Hf4NbWN6 (Amm2)

Hf4NbWN6 was modelled from Hf4NbMoN6 (Amm2; itself made from HfN by substitution) by replacing Mo by W.

Method
r2SCAN: meta-GGA DFT (our DFT code), gave the structure
HSE06: hybrid DFT (our DFT code), relaxed for itself
PBEsol: plane-wave DFT (our DFT code), relaxed for itself
PET-OMat-S: machine-learned potential, relaxed for itself

Computing times, on virtual CPUs of a shared AMD EPYC server
Method | k-points | One run
r2SCAN (our DFT code) | 6×7×7 | 2.1 min on 1 CPU
PBEsol (our DFT code) | 6×7×7 | 86 s on 1 CPU
LAK (VASP) | 6×7×7 | not given
rMS-RPBEl (VASP) | 6×7×7 | not given
HSE06 (our DFT code) | 6×7×7 | 86 s on 8 CPUs
PET-OMat-S | n/a | under 1 s on 1 CPU
PBEsol+DMFT (w2dynamics) | 8×8×6 | not given
One run is the wall time to compute the 12-atom cell from scratch, at fixed geometry with those k-points, plus any analysis of its bands, orbitals and charges, which differs between methods. DMFT's k-points and times are for primitive cells, which can have fewer atoms, and one run covers its bands and all the iterations of its loop.

HSE06 tends to make a metal's bands too wide and its moments too large, so a GGA is often nearer to measurement. The density of states is a broadened average over interpolated bands, and can be 20% or more from the value at the Fermi level itself.

Structure
The crystal is orthorhombic (Amm2). Its primitive cell in extended XYZ format, in Å:
12
Lattice="5.5198 0 0 0 4.5908 2.642 0 -4.5908 2.642" pbc="T T T"
N 4.154 0 0.03
N 1.366 0 0.03
N 4.152 -1.505 2.63
N 1.368 -1.505 2.63
N 4.152 1.505 2.63
N 1.368 1.505 2.63
Nb 2.76 0 3.477
W 0 0 1.789
Hf 2.76 1.508 0.887
Hf 0 -1.516 4.4
Hf 0 1.516 4.4
Hf 2.76 -1.508 0.887

Properties
Property | r2SCAN | HSE06 | PBEsol | PET-OMat-S
Formation energy (eV/atom) | −1.486 | −1.380 | −1.492 | −1.383
Volume per atom (Å³) | 11.16 | 11.09 | 10.95 | 11.27
Bulk modulus (GPa) | 296 | n/a | 304 | 283
Density of states within 0.4 eV of E_F (states/eV per atom) | 0.30 | 0.21 | 0.32 | n/a
Shear modulus (GPa) | 173 | n/a | 174 | 152
Debye temperature from elasticity (K) | 533 | n/a | 534 | 502
Highest phonon at Γ (cm⁻¹) | n/a | n/a | 658 | 640

It has no band gap in r2SCAN, and the states at the Fermi level are mainly Hf d, Nb d and W d. It has none in HSE06 either. MN12-L in the program VASP has no result, as it failed a test of convergence. Dynamical mean-field theory (PBEsol+DMFT in w2dynamics; U = 3.1 eV and J = 0.48 eV on Nb d; a static U of 6 eV on N p) describes the paramagnet at 600 K. Such results depend on U and J, and some true Mott insulators stay metals. The paramagnet is a Fermi liquid. It has a mass enhancement of 1.0 and no large unscreened d moment.

Stability
At 0 K, PBEsol finds no imaginary vibration at the zone centre.